Computed properties of Ga2AlB2As5 (R3m)

The starting structure is that of GaAs (F-43m), with 2/5 of the Ga replaced by B and 1/5 of the Ga replaced by Al in one ordered arrangement.

Method
Structure relaxed by r2SCAN in our DFT code. Also run on that structure: the hybrid HSE06 (our DFT code). Relaxed separately: PBEsol (our DFT code).

Computing times, on virtual CPUs of a shared AMD EPYC server
Method | k-points | One run
r2SCAN (our DFT code) | 8×8×8 | 2.6 min on 2 CPUs
r2SCAN (VASP) | 8×8×8 | not given
PBEsol (our DFT code) | 8×8×8 | 1.7 min on 1 CPU
r2SCAN+SOC (our DFT code) | 8×8×8 | 4.1 min on 2 CPUs
HSE06 (our DFT code) | 4×4×4 | 1.7 min on 2 CPUs
HSEsol (our DFT code) | 4×4×4 | 1.7 min on 2 CPUs
One run is the wall time to compute the 10-atom cell from scratch, at fixed geometry with those k-points, plus any analysis of its bands, orbitals and charges, which differs between methods. Semilocal runs correct the energies, forces and stresses of HSE06 (our DFT code) and HSEsol (our DFT code) for a coarse k-mesh, and a single run's time leaves them out.

The hardness isn't simulated, but is estimated as 0.151 times the shear modulus, by Teter's empirical rule. In tests on known covalent crystals, that was typically within 20% of the measured hardness, and at times 50% off. It leaves out the hardening of real samples by alloying, dopants and other defects. The HSE06 k-mesh is coarse, which can put its gap about 0.1 eV off.

Structure
The crystal is trigonal (R3m). Its primitive cell in POSCAR format:
Ga2AlB2As5
1.0
3.7647 0 0
-1.8824 -3.2603 0
0 2.1736 -15.5469
B Al Ga As
2 1 2 5
Direct
0.2053 0.4106 0.6159
0.5968 0.1936 0.7905
0.3999 0.7999 0.1998
0.9945 0.989 0.9835
0.8058 0.6117 0.4175
0.0464 0.0928 0.1391
0.4522 0.9045 0.3567
0.8582 0.7164 0.5747
0.2496 0.4992 0.7488
0.6412 0.2824 0.9235

Properties
Property | r2SCAN | HSE06 | PBEsol
Band gap (eV) | 0.42 | 0.93 | 0.13
Formation energy (eV/atom) | −0.155 | n/a | −0.034
Volume per atom (Å³) | 19.08 | n/a | 18.91
Bulk modulus (GPa) | n/a | n/a | 86
Vickers hardness estimate (GPa) | n/a | n/a | 8.2
Harmonic-mean electron mass (m_e) | 0.222 | 0.228 | n/a

In r2SCAN the gap is nearly direct; the valence edge is mainly As p; the conduction edge is mainly B s and As s.

Stability
At 0 K, PBEsol finds no imaginary vibration at the zone centre.